Relaxed structures: Y5AgSe8

Shear strain was applied to Y5AgSe8 between [001] and [100]. The strain is the decrease of the right angle between them, in hundredths of a radian. Only the atoms relaxed in the strained cells.

Y5AgSe8 (I-4), relaxed in r2SCAN (VASP):
{"group": "I-4", "cell": {"a": 8.711, "c": 8.745}, "sites": [["Ag", "2a", 0, 0, 0], ["Se", "8g", 0.0672, 0.6841, 0.0535], ["Se", "8g", 0.0705, 0.8121, 0.6798], ["Y", "2d", 0, 0.5, 0.75], ["Y", "8g", 0.1378, 0.7461, 0.3682]]}

Y5AgSe8 (I-4), relaxed in N12 (VASP):
{"group": "I-4", "cell": {"a": 8.543, "c": 8.608}, "sites": [["Ag", "2a", 0, 0, 0], ["Se", "8g", 0.0693, 0.6805, 0.0494], ["Se", "8g", 0.0734, 0.8162, 0.6834], ["Y", "2d", 0, 0.5, 0.75], ["Y", "8g", 0.1312, 0.7467, 0.3681]]}

Y5AgSe8 (I-4), relaxed in MS2 (VASP):
{"group": "I-4", "cell": {"a": 8.626, "c": 8.717}, "sites": [["Ag", "2a", 0, 0, 0], ["Se", "8g", 0.0691, 0.6815, 0.0494], ["Se", "8g", 0.074, 0.8158, 0.6824], ["Y", "2d", 0, 0.5, 0.75], ["Y", "8g", 0.1323, 0.7471, 0.3674]]}

Y5AgSe8 (I-4), +1.12% shear strain between [001] and [100], relaxed in r2SCAN (VASP):
14
Lattice="4.349 -4.3291 4.3538 4.3974 4.3785 -4.3538 -4.349 4.3291 4.3538" pbc="T T T"
Se 4.865 3.801 -1.599
Y 2.212 4.374 -0.002
Ag 0.048 8.702 0.004
Se 2.818 1.657 0.614
Se -0.455 2.748 0.587
Y 5.541 2.242 1.191
Se 5.943 -0.586 1.638
Y -1.128 5.539 2.142
Y 3.219 -1.183 2.209
Se 1.6 4.971 2.719
Y 1.163 2.15 3.15
Se -1.566 2.715 3.739
Se 3.917 1.625 3.771
Se 0.468 0.592 5.959

Y5AgSe8 (I-4), +1.12% shear strain between [001] and [100], relaxed in PBEsol (VASP):
14
Lattice="4.294 -4.2431 4.2673 4.3418 4.2914 -4.2673 -4.294 4.2431 4.2673" pbc="T T T"
Se 4.75 3.708 -1.547
Y 2.183 4.283 -0.001
Ag 0.048 8.531 0.002
Se 2.746 1.577 0.643
Se -0.396 2.718 0.592
Y 5.477 2.184 1.109
Se 5.903 -0.615 1.559
Y -1.116 5.37 2.112
Y 3.172 -1.097 2.153
Se 1.621 4.913 2.711
Y 1.151 2.119 3.152
Se -1.587 2.705 3.625
Se 3.916 1.57 3.678
Se 0.413 0.598 5.815

Y5AgSe8 (I-4), +2.25% shear strain between [001] and [100], relaxed in r2SCAN (VASP):
14
Lattice="4.3246 -4.3043 4.3538 4.4218 4.4034 -4.3538 -4.3246 4.3043 4.3538" pbc="T T T"
Se 4.89 3.835 -1.596
Y 2.24 4.394 -0.003
Ag 0.094 8.695 0.008
Se 2.835 1.678 0.614
Se -0.443 2.745 0.588
Y 5.557 2.272 1.183
Se 5.94 -0.558 1.64
Y -1.104 5.522 2.141
Y 3.218 -1.165 2.208
Se 1.627 4.975 2.72
Y 1.173 2.158 3.146
Se -1.558 2.712 3.739
Se 3.928 1.647 3.774
Se 0.468 0.598 5.962

Y5AgSe8 (I-4), +2.25% shear strain between [001] and [100], relaxed in PBEsol (VASP):
14
Lattice="4.2699 -4.2187 4.2673 4.3659 4.3158 -4.2673 -4.2699 4.2187 4.2673" pbc="T T T"
Se 4.772 3.74 -1.547
Y 2.208 4.299 -0.002
Ag 0.096 8.527 0.004
Se 2.766 1.596 0.643
Se -0.381 2.715 0.592
Y 5.494 2.215 1.106
Se 5.897 -0.587 1.561
Y -1.089 5.358 2.112
Y 3.168 -1.081 2.152
Se 1.65 4.916 2.712
Y 1.159 2.126 3.151
Se -1.582 2.7 3.626
Se 3.925 1.594 3.68
Se 0.416 0.604 5.814

Y5AgSe8 (I-4), +3.38% shear strain between [001] and [100], relaxed in r2SCAN (VASP):
14
Lattice="4.3001 -4.2794 4.3538 4.4462 4.4283 -4.3538 -4.3001 4.2794 4.3538" pbc="T T T"
Se 4.915 3.87 -1.592
Y 2.27 4.415 -0.004
Ag 0.139 8.688 0.012
Se 2.852 1.698 0.613
Se -0.431 2.74 0.588
Y 5.573 2.302 1.173
Se 5.938 -0.53 1.643
Y -1.081 5.502 2.14
Y 3.217 -1.142 2.206
Se 1.654 4.979 2.721
Y 1.183 2.167 3.142
Se -1.551 2.71 3.738
Se 3.939 1.669 3.777
Se 0.466 0.603 5.964

Y5AgSe8 (I-4), +3.38% shear strain between [001] and [100], relaxed in PBEsol (VASP):
14
Lattice="4.2458 -4.1943 4.2673 4.39 4.3402 -4.2673 -4.2458 4.1943 4.2673" pbc="T T T"
Se 4.794 3.772 -1.546
Y 2.234 4.315 -0.003
Ag 0.144 8.524 0.006
Se 2.785 1.615 0.644
Se -0.367 2.712 0.592
Y 5.511 2.245 1.102
Se 5.89 -0.56 1.562
Y -1.063 5.345 2.111
Y 3.164 -1.063 2.151
Se 1.679 4.918 2.712
Y 1.168 2.133 3.149
Se -1.577 2.695 3.626
Se 3.934 1.617 3.682
Se 0.419 0.61 5.814

Y5AgSe8 (I-4), +3.38% shear strain between [001] and [100], relaxed in N12 (VASP):
14
Lattice="4.2323 -4.1987 4.2717 4.3761 4.3448 -4.2717 -4.2323 4.1987 4.2717" pbc="T T T"
Ag 4.372 4.341 -4.26
Se 4.796 3.776 -1.54
Y 2.227 4.319 -0.002
Se 2.783 1.627 0.627
Se -0.383 2.723 0.592
Y 5.49 2.254 1.11
Se 5.867 -0.546 1.575
Y -1.057 5.357 2.105
Y 3.159 -1.071 2.16
Se 1.664 4.906 2.702
Y 1.16 2.127 3.146
Se -1.563 2.685 3.644
Se 3.907 1.613 3.685
Se 0.433 0.611 5.814

Y5AgSe8 (I-4), +3.38% shear strain between [001] and [100], relaxed in MS2 (VASP):
14
Lattice="4.2852 -4.2398 4.3136 4.4307 4.3873 -4.3136 -4.2852 4.2398 4.3136" pbc="T T T"
Se 4.857 3.816 -1.564
Y 2.255 4.365 -0.003
Ag 0.146 8.616 0.004
Se 2.825 1.648 0.639
Se -0.39 2.738 0.599
Y 5.562 2.273 1.127
Se 5.932 -0.555 1.595
Y -1.076 5.418 2.13
Y 3.194 -1.09 2.18
Se 1.677 4.959 2.728
Y 1.181 2.152 3.167
Se 3.957 1.635 3.724
Se -1.575 2.711 3.677
Se 0.438 0.617 5.879
